Relaxed structures: Bi

In pure Bi, a fraction x of the Bi atoms was replaced by Sb. Every composition used one cell of 8 atoms, and the atoms and the lattice relaxed.

Bi (R-3m), relaxed in optB86b-vdW (VASP):
{"group": "R-3m", "cell": {"a": 4.549, "c": 11.911}, "sites": [["Bi", "6c", 0, 0, 0.2355]]}

Bi (R-3m), relaxed in r2SCAN-L (VASP):
{"group": "R-3m", "cell": {"a": 4.537, "c": 12.646}, "sites": [["Bi", "6c", 0, 0, 0.2307]]}

Bi7Sb (R3m), relaxed in PBEsol (our DFT code):
{"group": "R3m", "cell": {"a": 8.993, "c": 11.696}, "sites": [["Bi", "3a", 0, 0, 0.7629], ["Bi", "9b", 0.0005, 0.5003, 0.2362], ["Bi", "9b", 0.0052, 0.5026, 0.765], ["Sb", "3a", 0, 0, 0.2334]]}

Bi7Sb (R3m), relaxed in HSE06 (our DFT code):
{"group": "R3m", "cell": {"a": 8.972, "c": 12.254}, "sites": [["Bi", "3a", 0, 0, 0.7676], ["Bi", "9b", 0.0052, 0.5026, 0.7689], ["Bi", "9b", 0.1667, 0.3333, 0.5657], ["Sb", "3a", 0, 0, 0.2287]]}

BiSb (R3m), relaxed in optB86b-vdW (VASP):
{"group": "R3m", "cell": {"a": 4.461, "c": 11.634}, "sites": [["Bi", "3a", 0, 0, 0.765], ["Sb", "3a", 0, 0, 0.235]]}

BiSb (R3m), relaxed in r2SCAN-L (VASP):
{"group": "R3m", "cell": {"a": 4.444, "c": 12.226}, "sites": [["Bi", "3a", 0, 0, 0.7696], ["Sb", "3a", 0, 0, 0.2304]]}

BiSb (R3m), relaxed in HSE06 (our DFT code):
{"group": "R3m", "cell": {"a": 4.422, "c": 11.951}, "sites": [["Bi", "3a", 0, 0, 0.7686], ["Sb", "3a", 0, 0, 0.2314]]}

BiSb (R3m), relaxed in LDA (CP2K):
{"group": "R3m", "cell": {"a": 4.393, "c": 11.504}, "sites": [["Bi", "3a", 0, 0, 0.7661], ["Sb", "3a", 0, 0, 0.2339]]}

BiSb7 (R3m), relaxed in PBEsol (our DFT code):
{"group": "R3m", "cell": {"a": 8.691, "c": 11.265}, "sites": [["Bi", "3a", 0, 0, 0.2629], ["Sb", "3a", 0, 0, 0.7341], ["Sb", "9b", 0.0006, 0.5003, 0.2662], ["Sb", "9b", 0.0049, 0.5024, 0.7348]]}

BiSb7 (R3m), relaxed in HSE06 (our DFT code):
{"group": "R3m", "cell": {"a": 8.681, "c": 11.745}, "sites": [["Bi", "3a", 0, 0, 0.7658], ["Sb", "3a", 0, 0, 0.2304], ["Sb", "9b", 0.005, 0.5025, 0.231], ["Sb", "9b", 0.1668, 0.3337, 0.1036]]}

Sb (R-3m), relaxed in r2SCAN-L (VASP):
{"group": "R-3m", "cell": {"a": 4.328, "c": 11.95}, "sites": [["Sb", "6c", 0, 0, 0.2298]]}

Sb (R-3m), relaxed in HSE06 (our DFT code):
{"group": "R-3m", "cell": {"a": 4.315, "c": 11.596}, "sites": [["Sb", "6c", 0, 0, 0.2311]]}
